Relaxed structures: ScIn3Al4N8

In ScIn3Al4N8, one N atom in 16 (site 1 of 4) was replaced by C, O or P. All runs used one cell of 32 atoms, in which the atoms and the lattice relaxed.

ScIn3Al4N8 (C2), relaxed in r2SCAN:
{"group": "C2", "cell": {"a": 6.646, "b": 9.135, "c": 6.644, "beta": 90.0}, "sites": [["Al", "2a", 0, 0.0006, 0], ["Al", "2b", 0, 0.4994, 0.5], ["Al", "4c", 0.2491, 0.25, 0.2499], ["In", "2a", 0, 0.5003, 0], ["In", "4c", 0.2494, 0.25, 0.7473], ["N", "4c", 0.0241, 0.1218, 0.2325], ["N", "4c", 0.0246, 0.6251, 0.7256], ["N", "4c", 0.2261, 0.8743, 0.9774], ["N", "4c", 0.2319, 0.3789, 0.474], ["Sc", "2b", 0, 0.9997, 0.5]]}

ScIn3Al4N8 (C2), relaxed in PBEsol:
{"group": "C2", "cell": {"a": 6.632, "b": 9.15, "c": 6.63, "beta": 90.0}, "sites": [["Al", "2a", 0, 0.0007, 0], ["Al", "2b", 0, 0.4992, 0.5], ["Al", "4c", 0.249, 0.25, 0.2498], ["In", "2a", 0, 0.5002, 0], ["In", "4c", 0.2496, 0.25, 0.7467], ["N", "4c", 0.0234, 0.1216, 0.2337], ["N", "4c", 0.0241, 0.625, 0.7262], ["N", "4c", 0.2266, 0.8742, 0.9784], ["N", "4c", 0.2331, 0.3793, 0.4742], ["Sc", "2b", 0, 0.9997, 0.5]]}

C substituting for N (site 1 of 4) in ScIn3Al4N8 (C2), 1 in 16, spin-polarized, relaxed in r2SCAN:
32
Lattice="6.6534 0.0308 -0.0209 3.3263 -4.6085 -6.688 3.369 4.5827 -6.6489" pbc="T T T"
N 10.149 -1.142 -11.548
N 8.491 1.116 -10.162
Sc 6.71 -0.005 -10.04
Al 10.028 0.012 -10.032
N 11.574 1.113 -9.859
N 9.867 -1.151 -8.522
In 5.082 -2.299 -8.378
Al 8.349 -2.289 -8.363
In 8.347 2.276 -8.354
Al 5.015 2.267 -8.342
N 6.875 -1.086 -8.241
N 10.154 3.446 -8.225
N 8.467 -3.434 -6.853
N 5.173 1.143 -6.823
In 3.356 -0.02 -6.676
Al 6.683 0.001 -6.673
Al 9.971 4.537 -6.669
C 4.781 -3.427 -6.499
N 8.181 1.158 -6.521
N 6.522 -1.071 -5.1
N 3.17 3.425 -5.094
In 8.327 -2.275 -5.022
Al 5.008 -2.228 -4.959
In 5.006 2.286 -4.994
Al 8.333 2.3 -5.013
N 3.483 -1.118 -4.83
N 1.792 1.12 -3.496
Al 3.331 0.023 -3.338
Sc 6.675 0.034 -3.321
N 4.881 1.129 -3.158
N 3.151 -1.163 -1.863
In 3.324 0.009 -0.067

C substituting for N (site 1 of 4) in ScIn3Al4N8 (C2), 1 in 16, spin-polarized, relaxed in PBEsol:
32
Lattice="6.6338 0.0274 -0.0169 3.3149 -4.6157 -6.6684 3.3527 4.5957 -6.6357" pbc="T T T"
N 10.115 -1.147 -11.514
N 8.448 1.118 -10.14
Sc 6.682 -0.005 -10.013
Al 9.991 0.016 -10.006
N 11.542 1.114 -9.833
N 9.824 -1.142 -8.496
In 5.047 -2.299 -8.354
Al 8.316 -2.294 -8.337
Al 4.994 2.274 -8.321
In 8.314 2.283 -8.336
N 6.841 -1.087 -8.226
N 10.114 3.455 -8.214
N 8.438 -3.441 -6.823
N 5.15 1.148 -6.8
In 3.34 -0.016 -6.659
Al 6.659 -0.001 -6.655
Al 9.945 4.546 -6.654
C 4.779 -3.428 -6.499
N 8.156 1.162 -6.51
N 6.508 -1.071 -5.077
N 3.165 3.438 -5.076
In 8.303 -2.281 -4.999
Al 4.995 -2.235 -4.954
In 4.99 2.291 -4.976
Al 8.308 2.303 -5
N 3.468 -1.119 -4.821
N 1.778 1.122 -3.487
Al 3.32 0.025 -3.326
Sc 6.655 0.032 -3.309
N 4.874 1.126 -3.149
N 3.145 -1.163 -1.85
In 3.304 0.007 -0.053

O substituting for N (site 1 of 4) in ScIn3Al4N8 (C2), 1 in 16, relaxed in r2SCAN:
32
Lattice="6.6647 0.0021 -0.0233 3.3542 -4.5628 -6.6822 3.3571 4.5678 -6.6841" pbc="T T T"
N 10.203 -1.12 -11.571
N 8.498 1.113 -10.211
Al 10.041 0.011 -10.052
Sc 6.705 0.022 -10.03
N 11.578 1.114 -9.87
N 9.879 -1.148 -8.55
In 5.055 -2.285 -8.406
Al 8.365 -2.282 -8.382
Al 5.03 2.283 -8.352
In 8.376 2.281 -8.379
N 6.87 -1.101 -8.254
N 10.207 3.48 -8.238
N 8.539 -3.396 -6.856
N 5.185 1.148 -6.845
In 3.363 -0.01 -6.692
Al 6.687 -0.002 -6.7
Al 9.985 4.545 -6.686
N 8.199 1.143 -6.551
O 4.751 -3.418 -6.411
N 6.502 -1.124 -5.157
N 3.187 3.456 -5.123
Al 5.002 -2.26 -4.97
In 8.336 -2.281 -5.012
In 5.02 2.286 -5.014
Al 8.352 2.282 -5.046
N 3.504 -1.14 -4.852
N 1.791 1.093 -3.544
Al 3.344 0.011 -3.352
Sc 6.675 0.004 -3.359
N 4.894 1.106 -3.19
N 3.179 -1.147 -1.854
In 3.357 0.009 -0.043

O substituting for N (site 1 of 4) in ScIn3Al4N8 (C2), 1 in 16, relaxed in PBEsol:
32
Lattice="6.6497 0.0012 -0.0201 3.3441 -4.5719 -6.664 3.3458 4.5778 -6.6672" pbc="T T T"
N 10.174 -1.125 -11.536
N 8.464 1.111 -10.185
Sc 6.685 0.02 -10.003
Al 10.012 0.014 -10.022
N 11.556 1.111 -9.841
N 9.848 -1.146 -8.519
In 5.031 -2.28 -8.392
Al 8.339 -2.288 -8.356
In 8.351 2.286 -8.361
Al 5.013 2.288 -8.329
N 6.842 -1.105 -8.237
N 10.173 3.487 -8.225
N 8.512 -3.404 -6.828
N 5.167 1.152 -6.819
In 3.351 -0.006 -6.673
Al 6.669 -0.004 -6.68
Al 9.962 4.552 -6.669
N 8.18 1.147 -6.538
O 4.754 -3.421 -6.416
N 6.493 -1.122 -5.131
N 3.183 3.467 -5.102
Al 4.993 -2.264 -4.96
In 8.317 -2.287 -4.99
In 5.008 2.29 -4.995
Al 8.333 2.286 -5.029
N 3.49 -1.142 -4.844
N 1.778 1.093 -3.529
Al 3.336 0.012 -3.342
Sc 6.659 0.002 -3.348
N 4.89 1.104 -3.181
N 3.173 -1.146 -1.842
In 3.355 0.001 -0.035

P substituting for N (site 1 of 4) in ScIn3Al4N8 (C2), 1 in 16, relaxed in r2SCAN:
32
Lattice="6.7402 0.0305 0.0046 3.3444 -4.6296 -6.7456 3.3866 4.6085 -6.7098" pbc="T T T"
N 10.261 -1.224 -11.582
Sc 6.769 0.032 -10.164
N 8.567 1.152 -10.247
Al 10.098 0.027 -10.126
N 11.68 1.114 -9.944
In 5.09 -2.123 -8.652
N 9.902 -1.088 -8.604
Al 8.405 -2.278 -8.421
In 8.412 2.214 -8.403
Al 5.044 2.255 -8.416
N 6.942 -1.024 -8.34
N 10.222 3.406 -8.29
N 8.546 -3.454 -6.899
N 5.207 1.139 -6.875
In 3.378 -0.036 -6.73
Al 6.741 0.013 -6.715
Al 9.934 4.443 -6.733
In 6.881 4.472 -6.732
P 4.89 -3.406 -6.634
N 8.266 1.138 -6.551
N 6.625 -1.003 -5.077
N 3.171 3.405 -5.135
In 8.418 -2.274 -5.046
In 5.049 2.281 -5.022
Al 8.424 2.256 -5.026
Al 5.092 -2.086 -4.83
N 3.497 -1.084 -4.834
N 1.82 1.107 -3.532
Al 3.357 0.028 -3.314
Sc 6.767 0.075 -3.272
N 4.925 1.137 -3.151
N 3.2 -1.228 -1.875

P substituting for N (site 1 of 4) in ScIn3Al4N8 (C2), 1 in 16, relaxed in PBEsol:
32
Lattice="6.7243 0.0301 0.0045 3.3369 -4.634 -6.7294 3.3784 4.6149 -6.6955" pbc="T T T"
N 10.234 -1.223 -11.561
N 8.538 1.149 -10.225
Sc 6.753 0.032 -10.143
Al 10.076 0.031 -10.106
N 11.662 1.113 -9.924
In 5.078 -2.122 -8.638
N 9.881 -1.087 -8.582
Al 8.387 -2.281 -8.401
In 8.391 2.218 -8.387
Al 5.032 2.258 -8.397
N 6.924 -1.022 -8.33
N 10.196 3.412 -8.28
N 8.524 -3.455 -6.877
N 5.191 1.141 -6.853
In 3.371 -0.035 -6.716
Al 6.725 0.01 -6.701
Al 9.906 4.444 -6.718
In 6.859 4.484 -6.717
P 4.872 -3.402 -6.62
N 8.251 1.139 -6.543
N 6.619 -1.001 -5.057
N 3.169 3.41 -5.114
In 8.402 -2.279 -5.032
In 5.039 2.283 -5.008
Al 8.404 2.258 -5.017
Al 5.081 -2.083 -4.813
N 3.482 -1.083 -4.827
N 1.808 1.106 -3.522
Al 3.35 0.031 -3.304
Sc 6.752 0.074 -3.263
N 4.923 1.134 -3.147
N 3.196 -1.228 -1.866
